Relaxed structures: PtNiSi

Films of PtNiSi with (110) faces were cut to different thicknesses. Each has the bulk's composition, and bare surfaces. The in-plane lattice was held at the bulk's, and all atoms relaxed.

The (110) surface of PtNiSi (F-43m), 3.9 Å film, relaxed in PBEsol (VASP):
6
Lattice="5.483 0 0 0 3.877 0 0 0 14.9385" pbc="T T F"
Si 2.722 1.939 6.467
Ni 1.423 0 6.624
Pt 4.079 0 6.551
Ni 4.165 1.939 8.315
Pt 1.338 1.939 8.387
Si 5.464 0 8.472

The (110) surface of PtNiSi (F-43m), 5.8 Å film, relaxed in PBEsol (VASP):
9
Lattice="5.483 0 0 0 3.877 0 0 0 16.877" pbc="T T F"
Si 2.731 1.939 6.489
Pt 4.067 0 6.566
Ni 1.442 0 6.654
Si 5.462 0 8.439
Pt 1.349 1.939 8.439
Ni 4.122 1.939 8.439
Ni 1.442 0 10.223
Pt 4.067 0 10.311
Si 2.731 1.939 10.388

The (110) surface of PtNiSi (F-43m), 7.8 Å film, relaxed in PBEsol (VASP):
12
Lattice="5.483 0 0 0 3.877 0 0 0 18.8156" pbc="T T F"
Si 2.732 1.939 6.446
Ni 1.441 0 6.629
Pt 4.067 0 6.565
Si 5.472 0 8.435
Pt 1.368 1.939 8.439
Ni 4.11 1.939 8.459
Ni 1.369 0 10.357
Pt 4.11 0 10.376
Si 2.73 1.939 10.38
Ni 4.182 1.939 12.186
Pt 1.326 1.939 12.251
Si 5.474 0 12.369

The (110) surface of PtNiSi (F-43m), 9.7 Å film, relaxed in PBEsol (VASP):
15
Lattice="5.483 0 0 0 3.877 0 0 0 20.7541" pbc="T T F"
Si 2.728 1.939 6.446
Ni 1.444 0 6.641
Pt 4.063 0 6.566
Si 5.474 0 8.424
Pt 1.37 1.939 8.445
Ni 4.116 1.939 8.449
Ni 1.359 0 10.377
Pt 4.116 0 10.377
Si 2.741 1.939 10.377
Si 5.474 0 12.33
Pt 1.37 1.939 12.309
Ni 4.116 1.939 12.305
Ni 1.444 0 14.113
Pt 4.063 0 14.188
Si 2.728 1.939 14.308
